Relaxed structures: La2Au4CuGa3

In La2Au4CuGa3, one Au atom in 16 (site 2 of 3) was replaced by Co, Ni or Cd. All runs used one cell of 40 atoms, in which the atoms and the lattice relaxed.

La2Au4CuGa3 (P-4m2), relaxed in PBEsol:
{"group": "P-4m2", "cell": {"a": 4.437, "c": 10.186}, "sites": [["Au", "1c", 0.5, 0.5, 0.5], ["Au", "1d", 0, 0, 0.5], ["Au", "2g", 0, 0.5, 0.8759], ["Cu", "1a", 0, 0, 0], ["Ga", "1b", 0.5, 0.5, 0], ["Ga", "2g", 0, 0.5, 0.6316], ["La", "2g", 0, 0.5, 0.2397]]}

La2Au4CuGa3 (P-4m2), relaxed in HSE06:
{"group": "P-4m2", "cell": {"a": 4.511, "c": 10.199}, "sites": [["Au", "1c", 0.5, 0.5, 0.5], ["Au", "1d", 0, 0, 0.5], ["Au", "2g", 0, 0.5, 0.8767], ["Cu", "1a", 0, 0, 0], ["Ga", "1b", 0.5, 0.5, 0], ["Ga", "2g", 0, 0.5, 0.6304], ["La", "2g", 0, 0.5, 0.2417]]}

Co substituting for Au (site 2 of 3) in La2Au4CuGa3 (P-4m2), 1 in 16, spin-polarized, relaxed in PBEsol:
{"group": "I-4m2", "cell": {"a": 8.834, "c": 20.344}, "sites": [["Au", "2b", 0, 0, 0.5], ["Au", "4f", 0, 0.5, 0.0048], ["Au", "8g", 0.2445, 0.2445, 0], ["Au", "8i", 0, 0.2499, 0.6863], ["Au", "8i", 0, 0.2507, 0.1872], ["Co", "2a", 0, 0, 0], ["Cu", "2c", 0, 0.5, 0.25], ["Cu", "2d", 0, 0.5, 0.75], ["Cu", "4e", 0, 0, 0.2505], ["Ga", "8h", 0.2493, 0.2507, 0.75], ["Ga", "8i", 0, 0.2289, 0.0644], ["Ga", "8i", 0, 0.2506, 0.5636], ["La", "8i", 0, 0.2502, 0.8708], ["La", "8i", 0, 0.2517, 0.3711]]}

Ni substituting for Au (site 2 of 3) in La2Au4CuGa3 (P-4m2), 1 in 16, relaxed in PBEsol:
{"group": "I-4m2", "cell": {"a": 8.834, "c": 20.356}, "sites": [["Au", "2b", 0, 0, 0.5], ["Au", "4f", 0, 0.5, 0.0039], ["Au", "8g", 0.2472, 0.2472, 0], ["Au", "8i", 0, 0.2496, 0.6872], ["Au", "8i", 0, 0.2505, 0.1864], ["Cu", "2c", 0, 0.5, 0.25], ["Cu", "2d", 0, 0.5, 0.75], ["Cu", "4e", 0, 0, 0.2499], ["Ga", "8h", 0.2496, 0.2504, 0.25], ["Ga", "8i", 0, 0.2313, 0.0636], ["Ga", "8i", 0, 0.2509, 0.5648], ["La", "8i", 0, 0.2502, 0.8705], ["La", "8i", 0, 0.2518, 0.3706], ["Ni", "2a", 0, 0, 0]]}

Cd substituting for Au (site 2 of 3) in La2Au4CuGa3 (P-4m2), 1 in 16, relaxed in PBEsol:
{"group": "I-4m2", "cell": {"a": 8.869, "c": 20.487}, "sites": [["Au", "2b", 0, 0, 0.5], ["Au", "4f", 0, 0.5, 0.5003], ["Au", "8g", 0.2449, 0.2449, 0], ["Au", "8i", 0, 0.2493, 0.1901], ["Au", "8i", 0, 0.2505, 0.6865], ["Cd", "2a", 0, 0, 0], ["Cu", "2c", 0, 0.5, 0.25], ["Cu", "2d", 0, 0.5, 0.75], ["Cu", "4e", 0, 0, 0.2513], ["Ga", "8h", 0.2482, 0.2518, 0.75], ["Ga", "8i", 0, 0.2493, 0.5645], ["Ga", "8i", 0, 0.2578, 0.0693], ["La", "8i", 0, 0.249, 0.3704], ["La", "8i", 0, 0.2519, 0.8686]]}

Cd substituting for Au (site 2 of 3) in La2Au4CuGa3 (P-4m2), 1 in 16, relaxed in HSE06:
{"group": "I-4m2", "cell": {"a": 8.996, "c": 20.615}, "sites": [["Au", "2b", 0, 0, 0.5], ["Au", "4f", 0, 0.5, 0.5004], ["Au", "8g", 0.2439, 0.2439, 0], ["Au", "8i", 0, 0.2494, 0.1906], ["Au", "8i", 0, 0.2504, 0.6865], ["Cd", "2a", 0, 0, 0], ["Cu", "2c", 0, 0.5, 0.25], ["Cu", "2d", 0, 0.5, 0.75], ["Cu", "4e", 0, 0, 0.2513], ["Ga", "8h", 0.248, 0.252, 0.75], ["Ga", "8i", 0, 0.2493, 0.564], ["Ga", "8i", 0, 0.2589, 0.0694], ["La", "8i", 0, 0.2491, 0.3716], ["La", "8i", 0, 0.252, 0.8693]]}
